Trigonal Ta2O3Se from first principles

Ta2O3Se was built from Ta2S3Se (P3m1; itself made from TaS2 by substitution) by replacing S by O.

PBE+D3(BJ): plane-wave DFT (VASP), gave the structure
LDA: plane-wave DFT (our DFT code), relaxed for itself

Computing times, on virtual CPUs of a shared Intel Xeon (Granite Rapids) server
Method | k-points | One run
PBE+D3(BJ) (VASP) | 14×14×4 | not given
LDA (our DFT code) | 14×14×4 | 20 s on 1 CPU
One run is the wall time to compute the 6-atom cell from scratch, at fixed geometry with those k-points, plus any analysis of its bands, orbitals and charges, which differs between methods.

The density of states is a broadened average over interpolated bands, and can be 20% or more from the value at the Fermi level itself.

data_Ta2O3Se
_symmetry_space_group_name_H-M 'P3m1'
_symmetry_Int_Tables_number 156
_cell_length_a 3.067
_cell_length_b 3.067
_cell_length_c 10.535
_cell_angle_alpha 90
_cell_angle_beta 90
_cell_angle_gamma 120
loop_
_atom_site_label
_atom_site_fract_x
_atom_site_fract_y
_atom_site_fract_z
O1 0.6667 0.3333 0.1521
O2 0 0 0.61
O3 0.6667 0.3333 0.3743
Se1 0 0 0.8876
Ta1 0.3333 0.6667 0.2641
Ta2 0.3333 0.6667 0.7119

Method | Formation energy (eV/atom) | Volume per atom (Å³) | Density of states at E_F (states/eV per atom)
PBE+D3(BJ) | −1.826 | 14.31 | 1.35
LDA | −2.076 | 13.81 | 1.34

It has no band gap in PBE+D3(BJ), and the states at the Fermi level are mainly Ta d.